TiNbCo4 (F-43m)

This crystal was derived from TiTaCo4 (F-43m; itself made from TaCo2 by substitution) by replacing Ta by Nb.

How was it computed?
PBEsol: plane-wave DFT (VASP), gave the structure
PET-OMat-S: machine-learned potential, relaxed for itself
r2SCAN: meta-GGA DFT (our DFT code), relaxed for itself
LDA: plane-wave DFT (GPAW), relaxed for itself

Computing times, on virtual CPUs of a shared Intel Xeon (Granite Rapids) server
Method | k-points | One run
PBEsol (VASP) | 9×9×9 | not given
LDA (GPAW) | 9×9×9 | 3.3 min on 2 CPUs
r2SCAN (our DFT code) | 9×9×9 | not given
PET-OMat-S | n/a | 1.5 s on 1 CPU
One run is the wall time to compute the 6-atom cell from scratch, at fixed geometry with those k-points, plus any analysis of its bands, orbitals and charges, which differs between methods.

The density of states is a broadened average over interpolated bands, and can be 20% or more from the value at the Fermi level itself. The spins were started parallel, and another order may lie lower.

Where are the atoms?
data_TiNbCo4
_symmetry_space_group_name_H-M 'F-43m'
_symmetry_Int_Tables_number 216
_cell_length_a 6.59
_cell_length_b 6.59
_cell_length_c 6.59
_cell_angle_alpha 90
_cell_angle_beta 90
_cell_angle_gamma 90
loop_
_atom_site_label
_atom_site_fract_x
_atom_site_fract_y
_atom_site_fract_z
Ti1 0 0 0
Co1 0.1257 0.1257 0.6257
Nb1 0.25 0.25 0.25

What does the calculation predict?
Property | PBEsol | PET-OMat-S | r2SCAN | LDA
Formation energy (eV/atom) | −0.275 | −0.237 | n/a | −0.327
Spin moment per atom (μB) | 0.07 | n/a | 0.89 | 0.00
Volume per atom (Å³) | 11.92 | 12.43 | n/a | 11.68
Bulk modulus (GPa) | n/a | 196 | n/a | n/a
Density of states at E_F (states/eV per atom) | 1.50 | n/a | 1.08 | 1.46

It has no band gap in PBEsol, and the states at the Fermi level are mainly Co d. With 12×12×12 k-points in place of 9×9×9, PBEsol gives a spin moment per atom of 0.00 μB.

What is known of its stability?
At 0 K, PET-OMat-S finds no imaginary vibration in a supercell of 48 atoms.